Relaxed structures: HgZnSSe

One point defect at a time was put into HgZnSSe: Zn vacancy (next to 3 S and 1 Se); S-on-Se antisite (next to 4 Zn); Hg vacancy (next to 3 S and 1 Se). The perfect cell has 32 atoms. Its lattice was held, and the atoms relaxed.

A neutral Zn vacancy (next to 3 S and 1 Se) in HgZnSSe (P3m1), 32-atom cell, relaxed in PBEsol:
{"group": "P3m1", "cell": {"a": 8.076, "c": 13.471}, "sites": [["Hg", "1a", 0, 0, 0.741], ["Hg", "1b", "1/3", "2/3", 0.0264], ["Hg", "3d", 0.3367, 0.1684, 0.0292], ["Hg", "3d", 0.5, 0.0001, 0.7358], ["S", "1b", "1/3", "2/3", 0.2091], ["S", "1b", "1/3", "2/3", 0.6647], ["S", "3d", 0.3311, 0.1655, 0.6669], ["S", "3d", 0.3416, 0.1708, 0.2078], ["Se", "1a", 0, 0, 0.4221], ["Se", "1a", 0, 0, 0.9355], ["Se", "3d", 0.5, 0, 0.9315], ["Se", "3d", 0.5012, 0.0024, 0.4366], ["Zn", "1b", "1/3", "2/3", 0.4897], ["Zn", "3d", 0.3181, 0.159, 0.4919], ["Zn", "3d", 0.5061, 0.0122, 0.2527]]}

A neutral S-on-Se antisite (next to 4 Zn) in HgZnSSe (P3m1), 32-atom cell, relaxed in PBEsol:
{"group": "P3m1", "cell": {"a": 8.076, "c": 13.471}, "sites": [["Hg", "1a", 0, 0, 0.741], ["Hg", "1b", "1/3", "2/3", 0.0173], ["Hg", "3d", 0.3337, 0.1669, 0.0223], ["Hg", "3d", 0.501, 0.002, 0.7365], ["S", "1a", 0, 0, 0.4357], ["S", "1b", "1/3", "2/3", 0.2044], ["S", "1b", "1/3", "2/3", 0.667], ["S", "3d", 0.3304, 0.1652, 0.6648], ["S", "3d", 0.3321, 0.166, 0.2084], ["Se", "1a", 0, 0, 0.9345], ["Se", "3d", 0.5001, 0.0002, 0.4364], ["Se", "3d", 0.5012, 0.0024, 0.9318], ["Zn", "1a", 0, 0, 0.2609], ["Zn", "1b", "1/3", "2/3", 0.4951], ["Zn", "3d", 0.0016, 0.5008, 0.2552], ["Zn", "3d", 0.3228, 0.1614, 0.4926]]}

A neutral Hg vacancy (next to 3 S and 1 Se) in HgZnSSe (P3m1), 32-atom cell, relaxed in PBEsol:
{"group": "P3m1", "cell": {"a": 8.076, "c": 13.471}, "sites": [["Hg", "1b", "1/3", "2/3", 0.0143], ["Hg", "3d", 0.317, 0.1585, 0.0191], ["Hg", "3d", 0.5108, 0.0216, 0.7214], ["S", "1b", "1/3", "2/3", 0.2043], ["S", "1b", "1/3", "2/3", 0.6724], ["S", "3d", 0.3008, 0.1504, 0.6754], ["S", "3d", 0.3333, 0.1667, 0.2062], ["Se", "1a", 0, 0, 0.4378], ["Se", "1a", 0, 0, 0.9179], ["Se", "3d", 0.5008, 0.0016, 0.4395], ["Se", "3d", 0.5026, 0.0053, 0.9295], ["Zn", "1a", 0, 0, 0.2572], ["Zn", "1b", "1/3", "2/3", 0.5001], ["Zn", "3d", 0.0008, 0.5004, 0.2567], ["Zn", "3d", 0.3309, 0.1655, 0.5047]]}
